Tetragonal Ca3Hf2O7 from first principles

Ca3Hf2O7 was built from Ba3Hf2O7 (I4/mmm) by replacing Ba by Ca.

How was it computed?
Structure relaxed by HSE06 in our DFT code. Also run on that structure: revTPSS (VASP). Relaxed separately: r2SCAN (our DFT code) and the machine-learned potential SevenNet-0.

Computing times, on virtual CPUs of a shared AMD EPYC server
Method | k-points | One run
HSE06 (our DFT code) | 6×6×6 | 37 s on 6 CPUs
r2SCAN (our DFT code) | 6×6×6 | 51 s on 1 CPU
revTPSS (VASP) | 6×6×6 | not given
MGGAC (VASP) | 6×6×6 | not given
revPBE0 (our DFT code) | 4×4×4 | 46 s on 2 CPUs
SevenNet-0 | n/a | under 1 s on 1 CPU
One run is the wall time to compute the 12-atom cell from scratch, at fixed geometry with those k-points, plus any analysis of its bands, orbitals and charges, which differs between methods. Semilocal runs correct the energies, forces and stresses of revPBE0 (our DFT code) for a coarse k-mesh, and a single run's time leaves them out.

A machine-learned potential finds that this structure, once disturbed, distorts and gains at least 101 meV per atom.

Where are the atoms?
data_Ca3Hf2O7
_symmetry_space_group_name_H-M 'I4/mmm'
_symmetry_Int_Tables_number 139
_cell_length_a 4.078
_cell_length_b 4.078
_cell_length_c 20.091
_cell_angle_alpha 90
_cell_angle_beta 90
_cell_angle_gamma 90
loop_
_atom_site_label
_atom_site_fract_x
_atom_site_fract_y
_atom_site_fract_z
O1 0 0 0.5
O2 0 0 0.2956
O3 0 0.5 0.1008
Ca1 0 0 0
Ca2 0 0 0.1875
Hf1 0 0 0.3971

Hf has 6 O at 2.04 to 2.07 Å.

What is known of its stability?
At 0 K, HSE06 finds it unstable, with imaginary vibration at the zone centre (down to 144i cm⁻¹).

What does the calculation predict?
Property | HSE06 | r2SCAN | SevenNet-0 | revTPSS
Band gap (eV) | 5.12 | 4.10 | n/a | 3.61
Formation energy (eV/atom) | −3.238 | −3.426 | −3.229 | n/a
Volume per atom (Å³) | 13.92 | 13.88 | 14.17 | n/a
Harmonic-mean electron mass (m_e) | n/a | 0.535 | n/a | n/a
Harmonic-mean hole mass (m_e) | n/a | 1.40 | n/a | n/a
Highest TO phonon at Γ (cm⁻¹) | 796 | 792 | 773 | n/a

In HSE06 the gap is indirect.